Tetragonal Sc4MgZnGa2 from first principles

Sc4MgZnGa2 was derived from Sc2ZnGa (Fm-3m) by replacing 50% of the Zn by Mg in an ordered pattern.

We optimised the atoms and lattice with plane-wave r2SCAN in VASP, keeping the symmetry. We then ran LDA (GPAW) on the result. For comparison we relaxed it with PBEsol (VASP) and the machine-learned potential SevenNet-0.

Computing times, on virtual CPUs of a shared Intel Xeon server
Method | k-points | One run
r2SCAN (VASP) | 8×8×5 | not given
r2SCAN (GPAW) | 8×8×5 | 4.5 min on 8 CPUs
PBEsol (VASP) | 8×8×5 | not given
LDA (GPAW) | 8×8×5 | 6.1 min on 2 CPUs
r2SCAN-L (VASP) | 8×8×5 | not given
SevenNet-0 | n/a | under 1 s on 1 CPU
One run is the wall time to compute the 8-atom cell from scratch, at fixed geometry with those k-points, plus any analysis of its bands, orbitals and charges, which differs between methods.

The density of states is a broadened average over interpolated bands, and can be 20% or more from the value at the Fermi level itself.

The crystal is tetragonal (P4/mmm). Its primitive cell in JSON:
{"lattice_angstrom": [[0.0, 3.3675, 3.3675], [0.0, -3.3675, 3.3675], [6.8407, 0.0, 0.0]], "species": ["Sc", "Sc", "Sc", "Sc", "Mg", "Zn", "Ga", "Ga"], "fractional": [[0.5, 0.0, 0.261], [0.0, 0.5, 0.739], [0.5, 0.0, 0.739], [0.0, 0.5, 0.261], [0.0, 0.0, 0.0], [0.5, 0.5, 0.5], [0.0, 0.0, 0.5], [0.5, 0.5, 0.0]]}

Formation energy (eV/atom): r2SCAN gives −0.477, PBEsol gives −0.456, SevenNet-0 gives −0.456
Volume per atom (Å³): r2SCAN gives 19.39, PBEsol gives 18.85, SevenNet-0 gives 19.90
Bulk modulus (GPa): SevenNet-0 gives 72
Density of states at E_F (states/eV per atom): r2SCAN gives 0.65, PBEsol gives 0.71, LDA gives 0.74

It has no band gap in r2SCAN, and the states at the Fermi level are mainly Sc d.

At 0 K, SevenNet-0 finds no imaginary vibration in a supercell of 64 atoms.